Fe2ZnAl (I-4m2)

The starting structure is a calculated one from the Alexandria database (agm003168807).

How was it computed?
r2SCAN: meta-GGA DFT (our DFT code), gave the structure
HSE06: hybrid DFT (our DFT code), at the r2SCAN geometry
PBEsol: plane-wave DFT (our DFT code), relaxed for itself
PBEsol+SOC: plane-wave DFT (VASP), at the r2SCAN geometry

Computing times, on virtual CPUs of a shared AMD EPYC server
Method | k-points | One run
r2SCAN (our DFT code) | 14×14×14 | 2.5 min on 1 CPU
r2SCAN (VASP) | 14×14×14 | not given
PBEsol (our DFT code) | 14×14×14 | 78 s on 1 CPU
PBEsol+SOC (VASP) | 14×14×14 | not given
mBEEF (VASP) | 14×14×14 | not given
r2SCAN+rVV10 (our DFT code) | 14×14×14 | 94 s on 1 CPU
HSE06 (our DFT code) | 13×13×13 | 1.8 min on 16 CPUs
PBEsol+DMFT (w2dynamics) | 10×10×10 | not given
One run is the wall time to compute the 4-atom cell from scratch, at fixed geometry with those k-points, plus any analysis of its bands, orbitals and charges, which differs between methods. DMFT's k-points and times are for primitive cells, which can have fewer atoms, and one run covers its bands and all the iterations of its loop.

r2SCAN tends to overstate a metal's moments. The Fermi velocity is from interpolated bands, which at times puts it 10 to 20% too low. HSE06 tends to make a metal's bands too wide and its moments too large, so a GGA is often nearer to measurement. The density of states is a broadened average over interpolated bands, and can be 20% or more from the value at the Fermi level itself. The spins were started parallel, and another order may lie lower.

What does the calculation predict?
Formation energy (eV/atom): r2SCAN gives −0.088, PBEsol gives −0.102
Spin moment per atom (μB): r2SCAN gives 1.25, HSE06 gives 1.35, PBEsol gives 1.04, PBEsol+SOC gives 1.10
Volume per atom (Å³): r2SCAN gives 12.70, PBEsol gives 12.14
Density of states at E_F (states/eV per atom): r2SCAN gives 0.53, HSE06 gives 0.33, PBEsol gives 0.73, PBEsol+SOC gives 0.71
Highest phonon at Γ (cm⁻¹): PBEsol gives 336
Mean Fermi velocity (10⁵ m/s): r2SCAN gives 4.5, PBEsol gives 3.4

It has no band gap in r2SCAN, and the states at the Fermi level are mainly Fe d. It has none in HSE06 either. Dynamical mean-field theory (PBEsol+DMFT in w2dynamics; U = 6.6 eV and J = 0.82 eV on Fe d) describes the paramagnet at 600 K. Such results depend on U and J. The paramagnet is a metal whose quasiparticles are damped, so its mass enhancement is rough. It has a mass enhancement of 4.3 and unscreened d moments of up to 1.7 μB.

What is known of its stability?
At 0 K, PBEsol finds almost no stiffness against one strain.

Where are the atoms?
The crystal is tetragonal (I-4m2). Its primitive cell in fractional coordinates:
a, b, c = 4.621, 4.621, 4.621 Å; α, β, γ = 133.63°, 133.63°, 67.67°
Al 0.75 0.25 0.5
Fe 0 0 0
Fe 0.25 0.75 0.5
Zn 0.5 0.5 0